Relaxed structures: Pt2SSe3

In Pt2SSe3, every Pt atom was replaced by Ti, Sn or Hf. Each began in the structure of Pt2SSe3, and the atoms and the lattice relaxed within its symmetry.

Pt2SSe3 (P3m1), relaxed in PBE+D3(BJ) (VASP):
{"group": "P3m1", "cell": {"a": 3.723, "c": 19.078}, "sites": [["Pt", "1a", 0, 0, 0.0013], ["Pt", "1a", 0, 0, 0.258], ["Pt", "1a", 0, 0, 0.5009], ["Pt", "1a", 0, 0, 0.7443], ["S", "1b", "1/3", "2/3", 0.3188], ["S", "1b", "1/3", "2/3", 0.5615], ["Se", "1b", "1/3", "2/3", 0.0698], ["Se", "1b", "1/3", "2/3", 0.8126], ["Se", "1c", "2/3", "1/3", 0.1905], ["Se", "1c", "2/3", "1/3", 0.4336], ["Se", "1c", "2/3", "1/3", 0.676], ["Se", "1c", "2/3", "1/3", 0.9328]]}

Ti2SSe3 (P3m1), relaxed in PBE+D3(BJ) (VASP):
{"group": "P3m1", "cell": {"a": 3.446, "c": 23.21}, "sites": [["S", "1b", "1/3", "2/3", 0.3155], ["S", "1b", "1/3", "2/3", 0.5612], ["Se", "1b", "1/3", "2/3", 0.0684], ["Se", "1b", "1/3", "2/3", 0.8141], ["Se", "1c", "2/3", "1/3", 0.1879], ["Se", "1c", "2/3", "1/3", 0.4336], ["Se", "1c", "2/3", "1/3", 0.6788], ["Se", "1c", "2/3", "1/3", 0.9331], ["Ti", "1a", 0, 0, 0.0008], ["Ti", "1a", 0, 0, 0.2573], ["Ti", "1a", 0, 0, 0.5029], ["Ti", "1a", 0, 0, 0.7464]]}

Sn2SSe3 (P3m1), relaxed in PBE+D3(BJ) (VASP):
{"group": "P3m1", "cell": {"a": 3.797, "c": 23.829}, "sites": [["S", "1b", "1/3", "2/3", 0.317], ["S", "1b", "1/3", "2/3", 0.5619], ["Se", "1b", "1/3", "2/3", 0.0685], ["Se", "1b", "1/3", "2/3", 0.8134], ["Se", "1c", "2/3", "1/3", 0.1891], ["Se", "1c", "2/3", "1/3", 0.4342], ["Se", "1c", "2/3", "1/3", 0.6784], ["Se", "1c", "2/3", "1/3", 0.9334], ["Sn", "1a", 0, 0, 0.0009], ["Sn", "1a", 0, 0, 0.2563], ["Sn", "1a", 0, 0, 0.5012], ["Sn", "1a", 0, 0, 0.7457]]}

Hf2SSe3 (P3m1), relaxed in PBE+D3(BJ) (VASP):
{"group": "P3m1", "cell": {"a": 3.684, "c": 24.012}, "sites": [["Hf", "1a", 0, 0, 0.0009], ["Hf", "1a", 0, 0, 0.2563], ["Hf", "1a", 0, 0, 0.5023], ["Hf", "1a", 0, 0, 0.7469], ["S", "1b", "1/3", "2/3", 0.3141], ["S", "1b", "1/3", "2/3", 0.5601], ["Se", "1b", "1/3", "2/3", 0.0675], ["Se", "1b", "1/3", "2/3", 0.8135], ["Se", "1c", "2/3", "1/3", 0.1888], ["Se", "1c", "2/3", "1/3", 0.4348], ["Se", "1c", "2/3", "1/3", 0.6804], ["Se", "1c", "2/3", "1/3", 0.9344]]}

Sn2SSe3 (P3m1), held on the lattice of Pt2SSe3, relaxed in PBE+D3(BJ) (VASP):
{"group": "P3m1", "cell": {"a": 3.723, "c": 19.081}, "sites": [["S", "1b", "1/3", "2/3", 0.331], ["S", "1b", "1/3", "2/3", 0.5729], ["Se", "1b", "1/3", "2/3", 0.0814], ["Se", "1b", "1/3", "2/3", 0.8234], ["Se", "1c", "2/3", "1/3", 0.1797], ["Se", "1c", "2/3", "1/3", 0.4223], ["Se", "1c", "2/3", "1/3", 0.6635], ["Se", "1c", "2/3", "1/3", 0.9208], ["Sn", "1a", 0, 0, 0.0012], ["Sn", "1a", 0, 0, 0.2596], ["Sn", "1a", 0, 0, 0.5012], ["Sn", "1a", 0, 0, 0.7429]]}
